Relaxed structures: TiCoRhSi

Hydrostatic pressure was applied to TiCoRhSi. The atoms and the lattice relaxed at each pressure.

TiCoRhSi (Cmmm), relaxed in r2SCAN (VASP):
{"group": "Cmmm", "cell": {"a": 5.49, "b": 6.697, "c": 10.97}, "sites": [["Co", "8m", 0.25, 0.25, 0.3805], ["Rh", "8m", 0.25, 0.25, 0.1306], ["Si", "2a", 0, 0, 0], ["Si", "2d", 0, 0, 0.5], ["Si", "4l", 0, 0.5, 0.261], ["Ti", "2b", 0, 0.5, 0], ["Ti", "2c", 0, 0.5, 0.5], ["Ti", "4k", 0, 0, 0.2635]]}

TiCoRhSi (Cmmm), relaxed in PBEsol (GPAW):
{"group": "Cmmm", "cell": {"a": 5.466, "b": 6.711, "c": 10.924}, "sites": [["Co", "8m", 0.25, 0.25, 0.3804], ["Rh", "8m", 0.25, 0.25, 0.1306], ["Si", "2a", 0, 0, 0], ["Si", "2d", 0, 0, 0.5], ["Si", "4l", 0, 0.5, 0.2612], ["Ti", "2b", 0, 0.5, 0], ["Ti", "2c", 0, 0.5, 0.5], ["Ti", "4k", 0, 0, 0.2635]]}

TiCoRhSi (Cmmm), at 2.5 GPa, relaxed in r2SCAN (VASP):
{"group": "Cmmm", "cell": {"a": 5.473, "b": 6.668, "c": 10.935}, "sites": [["Co", "8m", 0.25, 0.25, 0.3805], ["Rh", "8m", 0.25, 0.25, 0.1307], ["Si", "2a", 0, 0, 0], ["Si", "2d", 0, 0, 0.5], ["Si", "4l", 0, 0.5, 0.2612], ["Ti", "2b", 0, 0.5, 0], ["Ti", "2c", 0, 0.5, 0.5], ["Ti", "4k", 0, 0, 0.2636]]}

TiCoRhSi (Cmmm), at 2.5 GPa, relaxed in PBEsol (GPAW):
{"group": "Cmmm", "cell": {"a": 5.448, "b": 6.686, "c": 10.888}, "sites": [["Co", "8m", 0.25, 0.25, 0.1196], ["Rh", "8m", 0.25, 0.25, 0.3694], ["Si", "2a", 0, 0, 0], ["Si", "2d", 0, 0, 0.5], ["Si", "4l", 0, 0.5, 0.2387], ["Ti", "2b", 0, 0.5, 0], ["Ti", "2c", 0, 0.5, 0.5], ["Ti", "4k", 0, 0, 0.2364]]}

TiCoRhSi (Cmmm), at 5 GPa, relaxed in r2SCAN (VASP):
{"group": "Cmmm", "cell": {"a": 5.456, "b": 6.643, "c": 10.901}, "sites": [["Co", "8m", 0.25, 0.25, 0.1194], ["Rh", "8m", 0.25, 0.25, 0.3693], ["Si", "2a", 0, 0, 0], ["Si", "2d", 0, 0, 0.5], ["Si", "4l", 0, 0.5, 0.2387], ["Ti", "2b", 0, 0.5, 0], ["Ti", "2c", 0, 0.5, 0.5], ["Ti", "4k", 0, 0, 0.2363]]}

TiCoRhSi (Cmmm), at 5 GPa, relaxed in PBEsol (GPAW):
{"group": "Cmmm", "cell": {"a": 5.431, "b": 6.661, "c": 10.854}, "sites": [["Co", "8m", 0.25, 0.25, 0.3805], ["Rh", "8m", 0.25, 0.25, 0.1307], ["Si", "2a", 0, 0, 0], ["Si", "2d", 0, 0, 0.5], ["Si", "4l", 0, 0.5, 0.2613], ["Ti", "2b", 0, 0.5, 0], ["Ti", "2c", 0, 0.5, 0.5], ["Ti", "4k", 0, 0, 0.2637]]}

TiCoRhSi (Cmmm), at 10 GPa, relaxed in r2SCAN (VASP):
{"group": "Cmmm", "cell": {"a": 5.424, "b": 6.595, "c": 10.839}, "sites": [["Co", "8m", 0.25, 0.25, 0.3806], ["Rh", "8m", 0.25, 0.25, 0.1308], ["Si", "2a", 0, 0, 0], ["Si", "2d", 0, 0, 0.5], ["Si", "4l", 0, 0.5, 0.2615], ["Ti", "2b", 0, 0.5, 0], ["Ti", "2c", 0, 0.5, 0.5], ["Ti", "4k", 0, 0, 0.264]]}

TiCoRhSi (Cmmm), at 10 GPa, relaxed in PBEsol (GPAW):
{"group": "Cmmm", "cell": {"a": 5.398, "b": 6.615, "c": 10.79}, "sites": [["Co", "8m", 0.25, 0.25, 0.1195], ["Rh", "8m", 0.25, 0.25, 0.3693], ["Si", "2a", 0, 0, 0], ["Si", "2d", 0, 0, 0.5], ["Si", "4l", 0, 0.5, 0.2385], ["Ti", "2b", 0, 0.5, 0], ["Ti", "2c", 0, 0.5, 0.5], ["Ti", "4k", 0, 0, 0.2361]]}
